Relaxed structures: FeNb2O6

Films of FeNb2O6 with (001) faces were cut to different thicknesses. Each has the bulk's composition, and bare surfaces. Indices refer to the conventional cell of the ordered crystal (C2/m). The in-plane lattice was held at the bulk's, and all atoms relaxed.

The (001) surface of FeNb2O6 (C2/m), 6.0 Å film, spin-polarized, relaxed in HSE06:
9
Lattice="5.2565 0.0001 0 -1.3503 3.5173 0 0 0 18.1867" pbc="T T F"
O -0.446 1.847 6.168
Nb 0.072 0.027 6.837
O 2.45 2.958 7.499
O 1.063 0.408 8.246
Fe 1.38 2.548 9.093
O 3.048 1.17 9.941
O 0.311 2.137 10.688
Nb 4.04 1.551 11.349
O 3.207 3.249 12.019

The (001) surface of FeNb2O6 (C2/m), 6.0 Å film, spin-polarized, relaxed in PBEsol:
9
Lattice="5.228 0 0 -1.3431 3.4985 0 0 0 18.1867" pbc="T T F"
O -0.438 1.839 6.208
Nb 0.075 0.029 6.89
O 2.405 2.93 7.539
O 1.069 0.41 8.319
Fe 1.373 2.534 9.093
O 3.02 1.159 9.868
O 0.341 2.138 10.648
Nb 4.014 1.541 11.297
O 3.184 3.229 11.979

The (001) surface of FeNb2O6 (C2/m), 6.0 Å film, spin-polarized, relaxed in r2SCAN:
9
Lattice="5.2523 -0.0012 0 -1.3501 3.5168 0 0 0 18.1867" pbc="T T F"
O -0.437 1.85 6.208
Nb 0.065 0.025 6.882
O 2.403 2.94 7.495
O 1.036 0.398 8.326
Fe 1.379 2.547 9.093
O 3.072 1.179 9.861
O 0.355 2.154 10.692
Nb 4.042 1.552 11.305
O 3.195 3.244 11.978

The (001) surface of FeNb2O6 (C2/m), 6.0 Å film, spin-polarized, relaxed in r2SCAN+rVV10:
9
Lattice="5.2331 -0.0024 0 -1.3459 3.506 0 0 0 18.1867" pbc="T T F"
O -0.428 1.847 6.23
Nb 0.062 0.024 6.903
O 2.371 2.921 7.479
O 1.009 0.387 8.367
Fe 1.373 2.538 9.093
O 3.083 1.184 9.82
O 0.375 2.155 10.708
Nb 4.03 1.547 11.283
O 3.174 3.23 11.957

The (001) surface of FeNb2O6 (C2/m), 11.9 Å film, spin-polarized, relaxed in HSE06:
18
Lattice="5.2565 0.0001 0 -1.3503 3.5173 0 0 0 24.1453" pbc="T T F"
O -0.425 1.855 6.17
Nb 0.065 0.025 6.827
O 2.407 2.942 7.381
O 1 0.384 8.288
Fe 1.398 2.555 9.031
O 3.23 1.24 9.663
O 0.487 2.205 10.782
Nb 4.059 1.558 11.193
O 3.087 3.203 11.676
O 2.405 0.923 12.469
Nb 1.433 2.568 12.952
O -0.252 1.921 13.363
O 2.262 2.886 14.482
Fe 4.093 1.571 15.114
O 0.585 0.225 15.857
O 3.085 1.184 16.764
Nb 1.52 0.584 17.318
O 0.661 2.271 17.976

The (001) surface of FeNb2O6 (C2/m), 11.9 Å film, spin-polarized, relaxed in PBEsol:
18
Lattice="5.228 0 0 -1.3431 3.4985 0 0 0 24.1453" pbc="T T F"
O -0.427 1.843 6.264
Nb 0.058 0.022 6.932
O 2.348 2.908 7.463
O 0.994 0.381 8.415
Fe 1.39 2.541 9.078
O 3.178 1.22 9.653
O 0.515 2.205 10.781
Nb 4.041 1.551 11.188
O 3.088 3.192 11.697
O 2.374 0.911 12.448
Nb 1.421 2.553 12.957
O -0.281 1.899 13.365
O 2.284 2.884 14.493
Fe 4.072 1.563 15.067
O 0.583 0.224 15.73
O 3.114 1.196 16.682
Nb 1.518 0.583 17.213
O 0.661 2.261 17.882

The (001) surface of FeNb2O6 (C2/m), 11.9 Å film, spin-polarized, relaxed in r2SCAN:
18
Lattice="5.2523 -0.0012 0 -1.3501 3.5168 0 0 0 24.1453" pbc="T T F"
O -0.429 1.853 6.223
Nb 0.051 0.02 6.886
O 2.359 2.923 7.406
O 0.977 0.375 8.372
Fe 1.388 2.551 9.049
O 3.21 1.233 9.64
O 0.503 2.211 10.779
Nb 4.056 1.557 11.178
O 3.092 3.205 11.68
O 2.394 0.919 12.465
Nb 1.43 2.566 12.967
O -0.269 1.914 13.367
O 2.276 2.891 14.505
Fe 4.098 1.573 15.097
O 0.607 0.233 15.773
O 3.127 1.201 16.739
Nb 1.533 0.589 17.259
O 0.663 2.272 17.922

The (001) surface of FeNb2O6 (C2/m), 11.9 Å film, spin-polarized, relaxed in r2SCAN+rVV10:
18
Lattice="5.2331 -0.0024 0 -1.3459 3.506 0 0 0 24.1453" pbc="T T F"
O -0.415 1.852 6.261
Nb 0.055 0.021 6.924
O 2.338 2.909 7.412
O 0.961 0.369 8.425
Fe 1.388 2.544 9.065
O 3.204 1.23 9.635
O 0.514 2.209 10.793
Nb 4.046 1.553 11.179
O 3.083 3.195 11.685
O 2.382 0.914 12.46
Nb 1.419 2.556 12.966
O -0.282 1.903 13.352
O 2.262 2.88 14.51
Fe 4.077 1.565 15.081
O 0.617 0.237 15.72
O 3.128 1.201 16.733
Nb 1.523 0.585 17.222
O 0.647 2.26 17.885

The (001) surface of FeNb2O6 (C2/m), 17.9 Å film, spin-polarized, relaxed in HSE06:
27
Lattice="5.2565 0.0001 0 -1.3503 3.5173 0 0 0 30.1039" pbc="T T F"
O -0.417 1.858 6.122
Nb 0.073 0.028 6.779
O 2.415 2.945 7.334
O 1.008 0.387 8.241
Fe 1.408 2.558 8.984
O 3.239 1.243 9.619
O 0.498 2.209 10.735
Nb 4.072 1.563 11.147
O 3.091 3.204 11.632
O 2.417 0.928 12.433
Nb 1.444 2.572 12.911
O -0.245 1.924 13.295
O 2.267 2.888 14.452
Fe 4.111 1.578 15.052
O 0.699 0.268 15.652
O 3.211 1.233 16.809
Nb 1.522 0.584 17.193
O 0.549 2.228 17.671
O 3.781 3.469 18.472
Nb 4.151 1.594 18.957
O 2.468 0.947 19.369
O -0.273 1.913 20.485
Fe 1.558 0.598 21.12
O 1.958 2.77 21.863
O 0.551 0.212 22.77
Nb 2.893 3.128 23.325
O 3.383 1.299 23.982

The (001) surface of FeNb2O6 (C2/m), 17.9 Å film, spin-polarized, relaxed in PBEsol:
27
Lattice="5.228 0 0 -1.3431 3.4985 0 0 0 30.1039" pbc="T T F"
O -0.426 1.843 6.261
Nb 0.06 0.023 6.93
O 2.349 2.909 7.464
O 0.995 0.382 8.412
Fe 1.394 2.542 9.08
O 3.174 1.218 9.659
O 0.513 2.204 10.778
Nb 4.043 1.552 11.193
O 3.076 3.188 11.701
O 2.374 0.911 12.463
Nb 1.423 2.553 12.97
O -0.288 1.897 13.336
O 2.274 2.88 14.519
Fe 4.089 1.57 15.052
O 0.675 0.259 15.585
O 3.238 1.243 16.768
Nb 1.527 0.586 17.134
O 0.576 2.228 17.641
O 3.759 3.45 18.403
Nb 4.135 1.587 18.911
O 2.437 0.935 19.326
O -0.224 1.921 20.444
Fe 1.556 0.597 21.024
O 1.955 2.758 21.692
O 0.6 0.231 22.64
Nb 2.89 3.117 23.174
O 3.376 1.296 23.842

The (001) surface of FeNb2O6 (C2/m), 17.9 Å film, spin-polarized, relaxed in r2SCAN:
27
Lattice="5.2523 -0.0012 0 -1.3501 3.5168 0 0 0 30.1039" pbc="T T F"
O -0.425 1.855 6.193
Nb 0.056 0.021 6.856
O 2.364 2.925 7.377
O 0.981 0.377 8.342
Fe 1.393 2.553 9.019
O 3.211 1.233 9.614
O 0.505 2.211 10.747
Nb 4.06 1.559 11.151
O 3.086 3.202 11.654
O 2.396 0.92 12.447
Nb 1.432 2.567 12.945
O -0.273 1.913 13.315
O 2.27 2.889 14.495
Fe 4.108 1.577 15.052
O 0.693 0.266 15.609
O 3.235 1.242 16.789
Nb 1.531 0.588 17.159
O 0.567 2.235 17.657
O 3.779 3.468 18.45
Nb 4.155 1.595 18.953
O 2.458 0.944 19.357
O -0.248 1.922 20.49
Fe 1.569 0.602 21.085
O 1.982 2.778 21.762
O 0.599 0.23 22.727
Nb 2.907 3.134 23.248
O 3.387 1.3 23.911

The (001) surface of FeNb2O6 (C2/m), 17.9 Å film, spin-polarized, relaxed in r2SCAN+rVV10:
27
Lattice="5.2331 -0.0024 0 -1.3459 3.506 0 0 0 30.1039" pbc="T T F"
O -0.41 1.854 6.249
Nb 0.06 0.023 6.912
O 2.343 2.911 7.401
O 0.965 0.37 8.413
Fe 1.394 2.546 9.053
O 3.205 1.23 9.627
O 0.517 2.21 10.779
Nb 4.051 1.555 11.169
O 3.079 3.193 11.676
O 2.386 0.916 12.46
Nb 1.425 2.558 12.963
O -0.282 1.903 13.318
O 2.258 2.878 14.518
Fe 4.092 1.571 15.052
O 0.694 0.266 15.586
O 3.234 1.241 16.786
Nb 1.527 0.586 17.141
O 0.565 2.228 17.644
O 3.76 3.455 18.428
Nb 4.133 1.587 18.935
O 2.434 0.934 19.325
O -0.254 1.914 20.477
Fe 1.557 0.598 21.051
O 1.986 2.774 21.691
O 0.609 0.234 22.703
Nb 2.892 3.121 23.192
O 3.361 1.29 23.855
